Relaxed structures: Cs2CuAuCl6

In Cs2CuAuCl6, one Cl atom in 18 (next to 1 Au) was replaced by O, F or Se. All runs used one cell of 30 atoms, in which the atoms and the lattice relaxed.

Cs2CuAuCl6 (I4/mmm), relaxed in r2SCAN (our DFT code):
{"group": "I4/mmm", "cell": {"a": 7.214, "c": 10.873}, "sites": [["Au", "2b", 0, 0, 0.5], ["Cl", "4e", 0, 0, 0.1991], ["Cl", "8h", 0.2309, 0.2309, 0.5], ["Cs", "4d", 0, 0.5, 0.25], ["Cu", "2a", 0, 0, 0]]}

Cs2CuAuCl6 (I4/mmm), relaxed in PBEsol (our DFT code):
{"group": "I4/mmm", "cell": {"a": 7.104, "c": 10.733}, "sites": [["Au", "2b", 0, 0, 0.5], ["Cl", "4e", 0, 0, 0.2004], ["Cl", "8h", 0.2332, 0.2332, 0.5], ["Cs", "4d", 0, 0.5, 0.25], ["Cu", "2a", 0, 0, 0]]}

Cs2CuAuCl6 (I4/mmm), relaxed in vdW-DF3-opt2 (Quantum ESPRESSO):
{"group": "I4/mmm", "cell": {"a": 7.137, "c": 10.657}, "sites": [["Au", "2b", 0, 0, 0.5], ["Cl", "4e", 0, 0, 0.2042], ["Cl", "8h", 0.235, 0.235, 0.5], ["Cs", "4d", 0, 0.5, 0.25], ["Cu", "2a", 0, 0, 0]]}

Cs2CuAuCl6 (I4/mmm), relaxed in r2SCAN+D3(BJ) (our DFT code):
{"group": "I4/mmm", "cell": {"a": 7.136, "c": 10.746}, "sites": [["Au", "2b", 0, 0, 0.5], ["Cl", "4e", 0, 0, 0.2021], ["Cl", "8h", 0.2335, 0.2335, 0.5], ["Cs", "4d", 0, 0.5, 0.25], ["Cu", "2a", 0, 0, 0]]}

O substituting for Cl (next to 1 Au) in Cs2CuAuCl6 (I4/mmm), 1 in 18, spin-polarized, relaxed in r2SCAN (our DFT code):
30
Lattice="-0.2336 7.2787 0 7.1683 -0.2351 0 3.7009 -3.7569 -16.4494" pbc="T T T"
Cl 3.702 3.826 -14.373
Cs 3.581 -0.018 -13.785
Cs 7.184 3.238 -13.539
Cl 7.198 -0.339 -13.114
Cl 9.304 -2.385 -10.956
Cl 9.016 1.528 -10.962
Cl 5.46 -2.145 -10.916
Cu 7.212 -0.334 -10.947
Cl 5.173 1.783 -10.948
Au 3.536 3.456 -10.949
Cl 7.241 -0.303 -8.776
Cs 3.656 -0.187 -8.238
Cs 7.124 3.335 -8.221
Cl 3.54 3.454 -7.683
Au 7.237 -0.301 -5.51
Cl 5.603 1.372 -5.503
Cl 1.759 1.612 -5.543
Cu 3.511 3.423 -5.512
Cl 5.315 5.285 -5.497
Cl 1.472 5.54 -5.511
Cl 3.498 3.418 -3.345
Cs 3.716 -0.284 -2.92
Cs 7.049 3.503 -2.674
Cl 7.403 0.069 -2.086
Cu 0.671 0.82 -0.005
Cl 4.078 1.461 -0.005
O 1.141 2.593 -0.005
Au 2.918 3.449 -0.005
Cl 4.908 4.689 -0.005
Cl 1.737 5.435 -0.005

O substituting for Cl (next to 1 Au) in Cs2CuAuCl6 (I4/mmm), 1 in 18, spin-polarized, relaxed in PBEsol (our DFT code):
30
Lattice="-0.1892 7.156 0 7.0755 -0.1904 0 3.6323 -3.6732 -16.2464" pbc="T T T"
Cl 3.679 3.776 -14.174
Cs 3.539 -0.006 -13.619
Cs 7.096 3.239 -13.354
Cl 7.112 -0.281 -12.961
Cl 9.151 -2.261 -10.818
Cl 5.381 -2.07 -10.775
Cu 7.127 -0.273 -10.81
Cl 8.915 1.557 -10.827
Cl 5.141 1.758 -10.81
Au 3.514 3.423 -10.811
Cl 7.153 -0.247 -8.655
Cs 3.613 -0.156 -8.135
Cs 7.056 3.327 -8.121
Cl 3.521 3.426 -7.601
Cl 1.749 1.603 -5.481
Au 7.146 -0.25 -5.445
Cl 5.519 1.412 -5.438
Cu 3.494 3.4 -5.446
Cl 5.283 5.23 -5.429
Cl 1.508 5.432 -5.446
Cl 3.479 3.392 -3.295
Cs 3.653 -0.244 -2.902
Cs 6.982 3.476 -2.637
Cl 7.311 0.103 -2.082
Cu 0.661 0.749 -0.005
Cl 4.056 1.419 -0.005
O 1.12 2.537 -0.005
Au 2.89 3.393 -0.005
Cl 4.857 4.632 -0.005
Cl 1.709 5.373 -0.005

O substituting for Cl (next to 1 Au) in Cs2CuAuCl6 (I4/mmm), 1 in 18, spin-polarized, relaxed in r2SCAN+D3(BJ) (our DFT code):
30
Lattice="-0.2137 7.1807 0 7.0852 -0.215 0 3.6495 -3.6978 -16.2371" pbc="T T T"
Cl 3.644 3.771 -14.158
Cs 3.534 -0.007 -13.608
Cs 7.103 3.214 -13.382
Cl 7.103 -0.323 -12.985
Cl 9.16 -2.308 -10.822
Cl 5.395 -2.091 -10.784
Cu 7.123 -0.312 -10.81
Cl 8.892 1.504 -10.819
Cl 5.13 1.739 -10.811
Au 3.494 3.412 -10.814
Cl 7.148 -0.288 -8.63
Cs 3.603 -0.182 -8.128
Cs 7.039 3.301 -8.119
Cl 3.498 3.41 -7.616
Cl 1.746 1.607 -5.463
Au 7.143 -0.286 -5.433
Cl 5.51 1.39 -5.425
Cu 3.474 3.386 -5.437
Cl 5.242 5.202 -5.428
Cl 1.481 5.436 -5.436
Cl 3.454 3.375 -3.262
Cs 3.667 -0.269 -2.865
Cs 6.97 3.476 -2.638
Cl 7.293 0.073 -2.089
Cu 0.665 0.776 -0.005
Cl 4.176 1.484 -0.005
O 1.18 2.535 -0.005
Au 2.94 3.428 -0.005
Cl 4.891 4.729 -0.005
Cl 1.708 5.387 -0.005

F substituting for Cl (next to 1 Au) in Cs2CuAuCl6 (I4/mmm), 1 in 18, relaxed in r2SCAN (our DFT code):
{"group": "Fmm2", "cell": {"a": 10.143, "b": 32.526, "c": 10.17}, "sites": [["Au", "4a", 0, 0, 0.4939], ["Au", "8c", 0, 0.1663, 0.9998], ["Cl", "4a", 0, 0, 0.7212], ["Cl", "8c", 0, 0.0659, 0.0021], ["Cl", "8c", 0, 0.0997, 0.5012], ["Cl", "8c", 0, 0.1659, 0.7683], ["Cl", "8c", 0, 0.1664, 0.2314], ["Cl", "8c", 0, 0.2331, 0.5005], ["Cl", "8d", 0.2327, 0, 0.493], ["Cl", "16e", 0.2322, 0.1662, 0.9998], ["Cs", "8b", 0.25, 0.25, 0.2501], ["Cs", "16e", 0.2454, 0.0818, 0.2499], ["Cu", "4a", 0, 0, 0.9939], ["Cu", "8c", 0, 0.1664, 0.5015], ["F", "4a", 0, 0, 0.2963]]}

F substituting for Cl (next to 1 Au) in Cs2CuAuCl6 (I4/mmm), 1 in 18, relaxed in PBEsol (our DFT code):
{"group": "Fmm2", "cell": {"a": 9.977, "b": 32.101, "c": 10.045}, "sites": [["Au", "4a", 0, 0, 0.4956], ["Au", "8c", 0, 0.1663, 0.9998], ["Cl", "4a", 0, 0, 0.7246], ["Cl", "8c", 0, 0.0664, 0.0007], ["Cl", "8c", 0, 0.0993, 0.5014], ["Cl", "8c", 0, 0.1661, 0.7668], ["Cl", "8c", 0, 0.1663, 0.2329], ["Cl", "8c", 0, 0.2336, 0.5002], ["Cl", "8d", 0.2355, 0, 0.4949], ["Cl", "16e", 0.235, 0.1662, 0.9998], ["Cs", "8b", 0.25, 0.25, 0.25], ["Cs", "16e", 0.2452, 0.0819, 0.25], ["Cu", "4a", 0, 0, 0.9895], ["Cu", "8c", 0, 0.1664, 0.5012], ["F", "4a", 0, 0, 0.2958]]}

F substituting for Cl (next to 1 Au) in Cs2CuAuCl6 (I4/mmm), 1 in 18, relaxed in vdW-DF3-opt2 (Quantum ESPRESSO):
{"group": "Fmm2", "cell": {"a": 10.049, "b": 31.923, "c": 10.021}, "sites": [["Au", "4a", 0, 0, 0.5096], ["Au", "8c", 0, 0.1664, 0], ["Cl", "4a", 0, 0, 0.2776], ["Cl", "8c", 0, 0.0675, 0.9954], ["Cl", "8c", 0, 0.098, 0.4993], ["Cl", "8c", 0, 0.1658, 0.2366], ["Cl", "8c", 0, 0.1665, 0.7632], ["Cl", "8c", 0, 0.2349, 0.4995], ["Cl", "8d", 0.2374, 0, 0.5078], ["Cl", "16e", 0.2358, 0.1662, 0], ["Cs", "8b", 0.25, 0.25, 0.2496], ["Cs", "16e", 0.2466, 0.0819, 0.7502], ["Cu", "4a", 0, 0, 0.9964], ["Cu", "8c", 0, 0.1664, 0.4996], ["F", "4a", 0, 0, 0.714]]}

F substituting for Cl (next to 1 Au) in Cs2CuAuCl6 (I4/mmm), 1 in 18, relaxed in r2SCAN+D3(BJ) (our DFT code):
{"group": "Fmm2", "cell": {"a": 10.034, "b": 32.176, "c": 10.046}, "sites": [["Au", "4a", 0, 0, 0.5083], ["Au", "8c", 0, 0.1664, 0.9999], ["Cl", "4a", 0, 0, 0.2783], ["Cl", "8c", 0, 0.0668, 0.9968], ["Cl", "8c", 0, 0.0988, 0.4989], ["Cl", "8c", 0, 0.1659, 0.2342], ["Cl", "8c", 0, 0.1665, 0.7654], ["Cl", "8c", 0, 0.2341, 0.4993], ["Cl", "8d", 0.2357, 0, 0.5079], ["Cl", "16e", 0.2347, 0.1662, 0.9999], ["Cs", "8b", 0.25, 0.25, 0.2496], ["Cs", "16e", 0.2459, 0.0818, 0.7501], ["Cu", "4a", 0, 0, 0.0023], ["Cu", "8c", 0, 0.1664, 0.499], ["F", "4a", 0, 0, 0.7089]]}

F substituting for Cl (next to 1 Au) in Cs2CuAuCl6 (I4/mmm), 1 in 18, relaxed in HSE06 (our DFT code):
{"group": "Fmm2", "cell": {"a": 10.561, "b": 33.128, "c": 10.478}, "sites": [["Au", "4a", 0, 0, 0.5068], ["Au", "8c", 0, 0.1664, 0.0011], ["Cl", "4a", 0, 0, 0.2901], ["Cl", "8c", 0, 0.0644, 0.9911], ["Cl", "8c", 0, 0.1017, 0.5018], ["Cl", "8c", 0, 0.1657, 0.2214], ["Cl", "8c", 0, 0.167, 0.7807], ["Cl", "8c", 0, 0.2312, 0.5005], ["Cl", "8d", 0.2179, 0, 0.5088], ["Cl", "16e", 0.2185, 0.1664, 0.001], ["Cs", "8b", 0.25, 0.25, 0.2509], ["Cs", "16e", 0.2467, 0.0825, 0.7501], ["Cu", "4a", 0, 0, 0.9894], ["Cu", "8c", 0, 0.1664, 0.5011], ["F", "4a", 0, 0, 0.6944]]}

Se substituting for Cl (next to 1 Au) in Cs2CuAuCl6 (I4/mmm), 1 in 18, spin-polarized, relaxed in r2SCAN (our DFT code):
{"group": "Fmm2", "cell": {"a": 10.565, "b": 32.543, "c": 9.984}, "sites": [["Au", "4a", 0, 0, 0.5056], ["Au", "8c", 0, 0.1668, 0.0003], ["Cl", "4a", 0, 0, 0.2462], ["Cl", "8c", 0, 0.067, 0.9816], ["Cl", "8c", 0, 0.1003, 0.5052], ["Cl", "8c", 0, 0.1664, 0.2392], ["Cl", "8c", 0, 0.1672, 0.762], ["Cl", "8c", 0, 0.2332, 0.5007], ["Cl", "8d", 0.2206, 0, 0.5027], ["Cl", "16e", 0.2217, 0.1667, 0], ["Cs", "8b", 0.25, 0.25, 0.2504], ["Cs", "16e", 0.2385, 0.0831, 0.2481], ["Cu", "4a", 0, 0, 0.0049], ["Cu", "8c", 0, 0.1667, 0.505], ["Se", "4a", 0, 0, 0.7569]]}

Se substituting for Cl (next to 1 Au) in Cs2CuAuCl6 (I4/mmm), 1 in 18, spin-polarized, relaxed in PBEsol (our DFT code):
{"group": "Fmm2", "cell": {"a": 10.369, "b": 32.063, "c": 9.875}, "sites": [["Au", "4a", 0, 0, 0.507], ["Au", "8c", 0, 0.1667, 0.0005], ["Cl", "4a", 0, 0, 0.2482], ["Cl", "8c", 0, 0.0672, 0.9778], ["Cl", "8c", 0, 0.0997, 0.5043], ["Cl", "8c", 0, 0.1661, 0.2403], ["Cl", "8c", 0, 0.1672, 0.7612], ["Cl", "8c", 0, 0.2336, 0.5003], ["Cl", "8d", 0.2235, 0, 0.5041], ["Cl", "16e", 0.2248, 0.1666, 0.0002], ["Cs", "8b", 0.25, 0.25, 0.2505], ["Cs", "16e", 0.2393, 0.0828, 0.2476], ["Cu", "4a", 0, 0, 0.0098], ["Cu", "8c", 0, 0.1667, 0.5034], ["Se", "4a", 0, 0, 0.7592]]}

Se substituting for Cl (next to 1 Au) in Cs2CuAuCl6 (I4/mmm), 1 in 18, spin-polarized, relaxed in r2SCAN+D3(BJ) (our DFT code):
{"group": "Fmm2", "cell": {"a": 10.406, "b": 32.142, "c": 9.915}, "sites": [["Au", "4a", 0, 0, 0.5049], ["Au", "8c", 0, 0.1668, 0.0007], ["Cl", "4a", 0, 0, 0.2459], ["Cl", "8c", 0, 0.068, 0.9818], ["Cl", "8c", 0, 0.0993, 0.5049], ["Cl", "8c", 0, 0.1664, 0.2412], ["Cl", "8c", 0, 0.1673, 0.7608], ["Cl", "8c", 0, 0.2342, 0.5012], ["Cl", "8d", 0.2241, 0, 0.502], ["Cl", "16e", 0.2253, 0.1667, 0.0002], ["Cs", "8b", 0.25, 0.25, 0.2511], ["Cs", "16e", 0.239, 0.0832, 0.2477], ["Cu", "4a", 0, 0, 0.0051], ["Cu", "8c", 0, 0.1667, 0.5042], ["Se", "4a", 0, 0, 0.7566]]}

Se substituting for Cl (next to 1 Au) in Cs2CuAuCl6 (I4/mmm), 1 in 18, spin-polarized, relaxed in HSE06 (our DFT code):
{"group": "Fmm2", "cell": {"a": 10.768, "b": 33.135, "c": 10.424}, "sites": [["Au", "4a", 0, 0, 0.5015], ["Au", "8c", 0, 0.1668, 0.0003], ["Cl", "4a", 0, 0, 0.2655], ["Cl", "8c", 0, 0.0649, 0.9794], ["Cl", "8c", 0, 0.1018, 0.5066], ["Cl", "8c", 0, 0.1654, 0.2221], ["Cl", "8c", 0, 0.1682, 0.7791], ["Cl", "8c", 0, 0.2311, 0.5011], ["Cl", "8d", 0.2144, 0, 0.5033], ["Cl", "16e", 0.2144, 0.1667, 0.0003], ["Cs", "8b", 0.25, 0.25, 0.2512], ["Cs", "16e", 0.2364, 0.0826, 0.2504], ["Cu", "4a", 0, 0, 0.9941], ["Cu", "8c", 0, 0.1665, 0.5066], ["Se", "4a", 0, 0, 0.7369]]}
